Relaxed structures: Hf3Zr3NiSb2

One point defect at a time was put into Hf3Zr3NiSb2: Ni-on-Hf antisite; Zr-on-Hf antisite. The perfect cell has 27 atoms. Its lattice was held, and the atoms relaxed.

A neutral Ni-on-Hf antisite in Hf3Zr3NiSb2 (P31m), 27-atom cell, relaxed in r2SCAN (doubtful: the result may have an error that comes from the set-up or the analysis):
27
Lattice="7.7122 0 3.6558 3.8561 -6.679 -3.6558 3.8561 6.679 -3.6558" pbc="T T T"
Ni 7.718 0 -5.555
Sb 3.913 -2.23 -3.652
Sb 11.542 -2.19 -3.666
Hf 6.877 -1.521 -3.652
Ni 9.232 0 -3.652
Hf 6.877 1.521 -3.652
Sb 3.913 2.23 -3.652
Sb 11.542 2.19 -3.666
Sb 7.719 -4.419 -3.645
Sb 7.719 4.419 -3.645
Zr 5.396 -4.104 -1.809
Zr 9.277 -2.604 -1.814
Zr 4.657 0 -1.807
Zr 12.324 0 -1.845
Zr 9.277 2.604 -1.814
Zr 5.396 4.104 -1.809
Ni 7.729 0 -1.749
Hf 1.848 0 -0.124
Hf 10.638 -5.087 -0.032
Hf 6.789 -1.608 0.019
Hf 6.789 1.608 0.019
Hf 10.638 5.087 -0.032
Hf 9.572 0 0.116
Zr 9.289 -2.71 1.801
Zr 4.582 0 1.824
Ni 7.689 0 1.821
Zr 9.289 2.71 1.801

A neutral Ni-on-Hf antisite in Hf3Zr3NiSb2 (P31m), 27-atom cell, relaxed in PBEsol (doubtful: the result may have an error that comes from the set-up or the analysis):
27
Lattice="7.6575 0 3.609 3.8288 -6.6316 -3.609 3.8288 6.6316 -3.609" pbc="T T T"
Ni 7.672 0 -5.482
Sb 7.66 -4.387 -3.599
Sb 3.885 -2.215 -3.606
Sb 11.448 -2.164 -3.616
Hf 6.827 -1.518 -3.603
Ni 9.226 0 -3.607
Hf 6.827 1.518 -3.603
Sb 3.885 2.215 -3.606
Sb 11.448 2.164 -3.616
Sb 7.66 4.387 -3.599
Zr 5.352 -4.072 -1.788
Zr 9.204 -2.59 -1.786
Zr 4.627 0 -1.784
Zr 12.241 0 -1.818
Zr 9.204 2.59 -1.786
Zr 5.352 4.072 -1.788
Ni 7.684 0 -1.728
Hf 1.845 0 -0.118
Hf 10.551 -5.04 -0.03
Hf 6.735 -1.61 0.015
Hf 6.735 1.61 0.015
Hf 10.551 5.04 -0.03
Hf 9.517 0 0.109
Zr 9.219 -2.69 1.775
Zr 4.548 0 1.8
Ni 7.632 0 1.795
Zr 9.219 2.69 1.775

A neutral Zr-on-Hf antisite in Hf3Zr3NiSb2 (P31m), 27-atom cell, relaxed in r2SCAN:
27
Lattice="7.7122 0 3.6558 3.8561 -6.679 -3.6558 3.8561 6.679 -3.6558" pbc="T T T"
Ni 7.707 0 -5.489
Sb 7.713 -4.452 -3.655
Hf 6.789 -1.587 -3.655
Zr 9.565 0 -3.657
Hf 6.789 1.587 -3.655
Sb 7.713 4.452 -3.655
Zr 5.405 -3.995 -1.832
Zr 9.262 -2.682 -1.827
Zr 4.612 0 -1.829
Ni 7.708 0 -1.821
Zr 12.327 0 -1.829
Zr 9.262 2.682 -1.827
Zr 5.405 3.995 -1.832
Hf 10.652 -5.091 0.003
Sb 7.717 -4.443 -0.001
Sb 11.566 -2.226 -0.001
Hf 6.794 -1.586 -0.003
Hf 1.835 0 -0.017
Hf 9.546 0 0.018
Hf 6.794 1.586 -0.003
Sb 11.566 2.226 -0.001
Sb 7.717 4.443 -0.001
Hf 10.652 5.091 0.003
Zr 9.261 -2.682 1.83
Zr 4.616 0 1.83
Ni 7.707 0 1.829
Zr 9.261 2.682 1.83

A neutral Zr-on-Hf antisite in Hf3Zr3NiSb2 (P31m), 27-atom cell, relaxed in PBEsol:
27
Lattice="7.6575 0 3.609 3.8288 -6.6316 -3.609 3.8288 6.6316 -3.609" pbc="T T T"
Ni 7.654 0 -5.418
Sb 7.658 -4.42 -3.608
Hf 6.736 -1.586 -3.609
Zr 9.508 0 -3.61
Hf 6.736 1.586 -3.609
Sb 7.658 4.42 -3.608
Zr 5.366 -3.969 -1.808
Zr 9.196 -2.662 -1.803
Zr 4.581 0 -1.805
Ni 7.655 0 -1.799
Zr 12.24 0 -1.806
Zr 9.196 2.662 -1.803
Zr 5.366 3.969 -1.808
Hf 10.57 -5.045 0.003
Sb 7.661 -4.413 -0.001
Sb 11.484 -2.21 -0.001
Hf 6.74 -1.585 -0.003
Hf 1.834 0 -0.015
Hf 9.49 0 0.016
Hf 6.74 1.585 -0.003
Sb 11.484 2.21 -0.001
Sb 7.661 4.413 -0.001
Hf 10.57 5.045 0.003
Zr 9.195 -2.663 1.806
Zr 4.584 0 1.806
Ni 7.652 0 1.806
Zr 9.195 2.663 1.806
